Tetragonal Bi2RuAlO6 from first principles

This crystal was derived from Bi2FeAlO6 (I4/m; itself made from LaAlO3 by substitution) by replacing Fe by Ru.

Method
LDA: plane-wave DFT (VASP), gave the structure
MACE-MPA-0: machine-learned potential, relaxed for itself

Computing times, on virtual CPUs of a shared server
Method | k-points | One run
LDA (VASP) | 8×8×8 | 2.9 min on 4 CPUs
LAK (VASP) | 8×8×8 | 5.3 min on 8 CPUs
MACE-MPA-0 | n/a | under 1 s on 1 CPU
One run is the wall time to compute the 10-atom cell from scratch, at fixed geometry with those k-points, plus any analysis of its bands, orbitals and charges, which differs between methods.

A machine-learned potential finds that this structure, once disturbed, distorts and gains at least 50 meV per atom. The density of states is a broadened average over interpolated bands, and can be 20% or more from the value at the Fermi level itself. LDA often misses the gap of magnetic compounds like this one. Bulk Bi2RuAlO6 was computed with parallel spins. At its relaxed geometry under LDA, one antiparallel start ends about 15 meV per magnetic atom higher, and no other order was tried.

Structure
The crystal is tetragonal (I4/m). Its primitive cell in JSON:
{"lattice_angstrom": [[-2.6703, 2.6703, 3.8922], [2.6703, -2.6703, 3.8922], [2.6703, 2.6703, -3.8922]], "species": ["O", "O", "O", "O", "O", "O", "Al", "Ru", "Bi", "Bi"], "fractional": [[0.8012, 0.3184, 0.1196], [0.1988, 0.6816, 0.8804], [0.3184, 0.1988, 0.5172], [0.6816, 0.8012, 0.4828], [0.7435, 0.7435, 0.0], [0.2565, 0.2565, 0.0], [0.5, 0.5, 0.0], [0.0, 0.0, 0.0], [0.75, 0.25, 0.5], [0.25, 0.75, 0.5]]}

Properties
Method | Formation energy (eV/atom) | Spin moment per atom (μB) | Volume per atom (Å³) | Density of states at E_F (states/eV per atom)
LDA | −1.821 | 0.09 | 11.10 | 0.52
MACE-MPA-0 | n/a | n/a | 11.82 | n/a

It has no band gap in LDA, and the states at the Fermi level are mainly Ru d.

Stability
At 0 K, MACE-MPA-0 finds it unstable, with imaginary vibration at the zone centre (down to 162i cm⁻¹).